Relaxed structures: MoP

One point defect at a time was put into strained MoP: Mo-on-P antisite; Mo vacancy; P interstitial. The perfect cell has 36 atoms. Its lattice was held, and the atoms relaxed.

MoP (P63/mmc), under +1% of biaxial strain in the (0001) plane, relaxed in PBEsol (VASP):
{"group": "P6_3/mmc", "cell": {"a": 3.225, "c": 6.362}, "sites": [["Mo", "2a", 0, 0, 0], ["P", "2d", "1/3", "2/3", 0.75]]}

A neutral Mo-on-P antisite in MoP (P63/mmc), under +1% of biaxial strain in the (0001) plane, 36-atom cell, relaxed in PBEsol (VASP):
{"group": "R3m", "cell": {"a": 9.675, "c": 19.086}, "sites": [["Mo", "3a", 0, 0, 0.8385], ["Mo", "9b", 0.2036, 0.4071, 0.4465], ["Mo", "9b", 0.2186, 0.4373, 0.6155], ["Mo", "9b", 0.2197, 0.4394, 0.9464], ["Mo", "9b", 0.2211, 0.4422, 0.2835], ["Mo", "9b", 0.2215, 0.443, 0.7817], ["Mo", "9b", 0.2217, 0.4434, 0.1141], ["P", "3a", 0, 0, 0.1981], ["P", "3a", 0, 0, 0.5335], ["P", "9b", 0.105, 0.2101, 0.3608], ["P", "9b", 0.1089, 0.2177, 0.7028], ["P", "9b", 0.1093, 0.2186, 0.0307], ["P", "18c", 0.0028, 0.3355, 0.1989]]}

A neutral Mo vacancy in MoP (P63/mmc), under +1% of biaxial strain in the (0001) plane, 36-atom cell, relaxed in PBEsol (VASP):
{"group": "R-3m", "cell": {"a": 9.675, "c": 19.086}, "sites": [["Mo", "3a", 0, 0, 0], ["Mo", "6c", 0, 0, 0.1671], ["Mo", "6c", 0, 0, 0.336], ["Mo", "18f", 0, 0.3343, 0], ["Mo", "18g", 0, 0.3379, 0.5], ["P", "18h", 0.1076, 0.2152, 0.42], ["P", "18h", 0.1096, 0.5548, 0.7496], ["P", "18h", 0.1106, 0.2212, 0.7492]]}

A neutral P interstitial in MoP (P63/mmc), under +1% of biaxial strain in the (0001) plane, 36-atom cell, relaxed in PBEsol (VASP):
{"group": "R3m", "cell": {"a": 9.675, "c": 19.086}, "sites": [["Mo", "9b", 0.1995, 0.3991, 0.2836], ["Mo", "9b", 0.2004, 0.4008, 0.1114], ["Mo", "9b", 0.2201, 0.4402, 0.6116], ["Mo", "9b", 0.2209, 0.1104, 0.2821], ["Mo", "9b", 0.2211, 0.1106, 0.779], ["Mo", "9b", 0.2218, 0.1109, 0.1114], ["P", "3a", 0, 0, 0.1971], ["P", "3a", 0, 0, 0.48], ["P", "3a", 0, 0, 0.5887], ["P", "3a", 0, 0, 0.8615], ["P", "9b", 0.1053, 0.2106, 0.3718], ["P", "9b", 0.1056, 0.2113, 0.0249], ["P", "9b", 0.1106, 0.2212, 0.693], ["P", "18c", 0.0056, 0.3346, 0.8631]]}
